Crystal record: SrPbC4N4S4 (C2)

This crystal was built from PbC2N2S2 (C2/c) by replacing 50% of the Pb by Ba in an ordered pattern, then replacing Ba by Sr.

HSE06: hybrid DFT (our DFT code), gave the structure
r2SCAN: meta-GGA DFT (our DFT code), relaxed for itself
r2SCAN+SOC: meta-GGA DFT (our DFT code), relaxed for itself

Computing times, on virtual CPUs of a shared AMD EPYC server
Method | k-points | One run
HSE06 (our DFT code) | 3×3×2 | 72 s on 1 CPU
r2SCAN (our DFT code) | 5×5×3 | 70 s on 1 CPU
r2SCAN+SOC (our DFT code) | 5×5×3 | 2.2 min on 4 CPUs
DD-r2SCANH (VASP) | 3×3×2 | not given
One run is the wall time to compute the 14-atom cell from scratch, at fixed geometry with those k-points, plus any analysis of its bands, orbitals and charges, which differs between methods. One run of DD-r2SCANH (VASP) leaves out the run for its permittivity. Semilocal runs correct the energies, forces and stresses of HSE06 (our DFT code) for a coarse k-mesh, and a single run's time leaves them out.

The formation energy's elemental references include diamond-cubic C and the S8 molecule. The HSE06 k-mesh is coarse, which can put its gap about 0.05 eV off.

Method | Band gap (eV) | Formation energy (eV/atom) | Volume per atom (Å³) | Harmonic-mean electron mass (m_e)
HSE06 | 3.83 | −0.180 | 19.62 | n/a
r2SCAN | 3.24 | −0.300 | 19.08 | 0.879
r2SCAN+SOC | 2.76 | −0.277 | 19.07 | n/a

In HSE06 the gap is indirect. The hybrid DD-r2SCANH in the program VASP disagrees on the band gap, giving 4.84 eV.

At 0 K, HSE06 finds no imaginary vibration at the zone centre.

data_SrPbC4N4S4
_symmetry_space_group_name_H-M 'C2'
_symmetry_Int_Tables_number 5
_cell_length_a 10.1
_cell_length_b 6.556
_cell_length_c 8.298
_cell_angle_alpha 90
_cell_angle_beta 90.12
_cell_angle_gamma 90
loop_
_atom_site_label
_atom_site_fract_x
_atom_site_fract_y
_atom_site_fract_z
C1 0.384 0.1374 0.147
C2 0.1196 0.359 0.3531
N1 0.4409 0.2758 0.2032
N2 0.0602 0.2168 0.3063
S1 0.297 0.0519 0.5781
S2 0.301 0.9482 0.0684
Sr1 0 0.9032 0.5
Pb1 0 0.1187 0

Sr has 4 N at 2.67 to 2.68 Å; Pb has 4 N at 2.69 to 2.87 and 2 S at 3.01 Å.